Relaxed structures: Y3MnAl3Ge2

In Y3MnAl3Ge2, a fraction x of the Ge atoms was replaced by Si. Every composition used one cell of 9 atoms with 2 of these sites, and the atoms and the lattice relaxed.

Y3MnAl3Ge2 (P-62m), spin-polarized, relaxed in MS2 (GPAW):
{"group": "P-62m", "cell": {"a": 6.935, "c": 4.197}, "sites": [["Al", "3g", 0, 0.7678, 0.5], ["Ge", "2d", "1/3", "2/3", 0.5], ["Mn", "1a", 0, 0, 0], ["Y", "3f", 0, 0.4129, 0]]}

Y3MnAl3SiGe (P-6), spin-polarized, relaxed in MS2 (GPAW):
{"group": "P-6", "cell": {"a": 6.896, "c": 4.203}, "sites": [["Al", "3k", 0.0048, 0.7675, 0.5], ["Ge", "1f", "2/3", "1/3", 0.5], ["Mn", "1a", 0, 0, 0], ["Si", "1d", "1/3", "2/3", 0.5], ["Y", "3j", 0.001, 0.4145, 0]]}

Y3MnAl3Si2 (P-62m), spin-polarized, relaxed in MS2 (GPAW):
{"group": "P-62m", "cell": {"a": 6.859, "c": 4.209}, "sites": [["Al", "3g", 0, 0.7625, 0.5], ["Mn", "1a", 0, 0, 0], ["Si", "2d", "1/3", "2/3", 0.5], ["Y", "3f", 0, 0.4148, 0]]}
